Relaxed structures: SnGe3

A uniaxial stress strained SnGe3 along [0001]. Positive strain is tensile. The atoms and the rest of the lattice relaxed, so that the only stress is the imposed one.

SnGe3 (P3m1), -2.4% uniaxial strain along [0001], relaxed in PBEsol (GPAW):
{"group": "P3m1", "cell": {"a": 4.189, "c": 13.339}, "sites": [["Ge", "1a", 0, 0, 0.4056], ["Ge", "1a", 0, 0, 0.5883], ["Ge", "1a", 0, 0, 0.9061], ["Ge", "1b", "1/3", "2/3", 0.1685], ["Ge", "1b", "1/3", "2/3", 0.3526], ["Ge", "1c", "2/3", "1/3", 0.6409], ["Sn", "1a", 0, 0, 0.1002], ["Sn", "1c", "2/3", "1/3", 0.8378]]}

SnGe3 (P3m1), -1.2% uniaxial strain along [0001], relaxed in PBEsol (GPAW):
{"group": "P3m1", "cell": {"a": 4.179, "c": 13.503}, "sites": [["Ge", "1a", 0, 0, 0.4061], ["Ge", "1a", 0, 0, 0.5876], ["Ge", "1a", 0, 0, 0.9067], ["Ge", "1b", "1/3", "2/3", 0.1693], ["Ge", "1b", "1/3", "2/3", 0.352], ["Ge", "1c", "2/3", "1/3", 0.6414], ["Sn", "1a", 0, 0, 0.0997], ["Sn", "1c", "2/3", "1/3", 0.8372]]}

SnGe3 (P3m1), +1.2% uniaxial strain along [0001], relaxed in PBEsol (GPAW):
{"group": "P3m1", "cell": {"a": 4.16, "c": 13.831}, "sites": [["Ge", "1a", 0, 0, 0.407], ["Ge", "1a", 0, 0, 0.5864], ["Ge", "1a", 0, 0, 0.9079], ["Ge", "1b", "1/3", "2/3", 0.1705], ["Ge", "1b", "1/3", "2/3", 0.3508], ["Ge", "1c", "2/3", "1/3", 0.6425], ["Sn", "1a", 0, 0, 0.0987], ["Sn", "1c", "2/3", "1/3", 0.8362]]}

SnGe3 (P3m1), +2.4% uniaxial strain along [0001], relaxed in PBEsol (GPAW):
{"group": "P3m1", "cell": {"a": 4.151, "c": 13.995}, "sites": [["Ge", "1a", 0, 0, 0.4074], ["Ge", "1a", 0, 0, 0.5858], ["Ge", "1a", 0, 0, 0.9085], ["Ge", "1b", "1/3", "2/3", 0.1709], ["Ge", "1b", "1/3", "2/3", 0.3503], ["Ge", "1c", "2/3", "1/3", 0.643], ["Sn", "1a", 0, 0, 0.0982], ["Sn", "1c", "2/3", "1/3", 0.8359]]}

SnGe3 (P3m1), +2.4% uniaxial strain along [0001], other dimensions held, relaxed in PBEsol (GPAW):
{"group": "P3m1", "cell": {"a": 4.168, "c": 13.995}, "sites": [["Ge", "1a", 0, 0, 0.4073], ["Ge", "1a", 0, 0, 0.5859], ["Ge", "1a", 0, 0, 0.9083], ["Ge", "1b", "1/3", "2/3", 0.1707], ["Ge", "1b", "1/3", "2/3", 0.3503], ["Ge", "1c", "2/3", "1/3", 0.6429], ["Sn", "1a", 0, 0, 0.0984], ["Sn", "1c", "2/3", "1/3", 0.8362]]}
